Crystal record: Fe2Co4SiGe3 (Pmm2)

This crystal was derived from FeCo2Ge2 (Pmma) by replacing 25% of the Ge by Si in an ordered pattern.

How was it computed?
We optimised the atoms and lattice with plane-wave PBEsol in Quantum ESPRESSO, keeping the symmetry. We then ran r2SCAN (GPAW) on the result. For comparison we relaxed it with the machine-learned potential MACE-MPA-0.

Computing times, on virtual CPUs of a shared Intel Xeon server
Method | k-points | One run
PBEsol (Quantum ESPRESSO) | 6×8×5 | 3.4 min on 16 CPUs
r2SCAN (GPAW) | 6×8×5 | not given
OFR2 (VASP) | 6×8×5 | not given
MACE-MPA-0 | n/a | under 1 s on 1 CPU
PBEsol+DMFT (w2dynamics) | 10×8×6 | not given
One run is the wall time to compute the 10-atom cell from scratch, at fixed geometry with those k-points, plus any analysis of its bands, orbitals and charges, which differs between methods. DMFT's k-points and times are for primitive cells, which can have fewer atoms, and one run covers its bands and all the iterations of its loop.

The spins were started parallel, and another order may lie lower.

What does the calculation predict?
Property | Method and value
Formation energy (eV/atom) | PBEsol gives −0.270, MACE-MPA-0 gives −0.215
Spin moment per atom (μB) | PBEsol gives 0.50, r2SCAN gives 0.64
Volume per atom (Å³) | PBEsol gives 12.09, MACE-MPA-0 gives 12.63
Bulk modulus (GPa) | MACE-MPA-0 gives 173

It has no band gap in PBEsol, and the states at the Fermi level are mainly Co d and Fe d. Dynamical mean-field theory (PBEsol+DMFT in w2dynamics; U = 7.3 eV and J = 0.88 eV on Co d; U = 6.6 eV and J = 0.82 eV on Fe d) describes the paramagnet at 600 K. Such results depend on U and J. The paramagnet is a bad metal, in which d electrons of Fe scatter too strongly to form quasiparticles, so it has no mass enhancement. It has unscreened d moments of up to 1.9 μB.

What is known of its stability?
At 0 K, MACE-MPA-0 finds no imaginary vibration in a supercell of 80 atoms. Its PBEsol energy of mixing from FeCo2Ge2 and FeCo2Si2 in the Pmma structure is +3 meV/atom.

Where are the atoms?
The crystal is orthorhombic (Pmm2). Its primitive cell in POSCAR format:
Fe2Co4SiGe3
1.0
4.9053 0 0
0 3.7112 0
0 0 6.6393
Fe Co Si Ge
2 4 1 3
Direct
0.5014 0 0.0033
0.9986 0 0.0033
0.5038 0.5 0.4975
0.9962 0.5 0.4975
0.75 0.5 0.1727
0.25 0.5 0.8309
0.75 0 0.3772
0.25 0 0.6167
0.75 0.5 0.8083
0.25 0.5 0.1925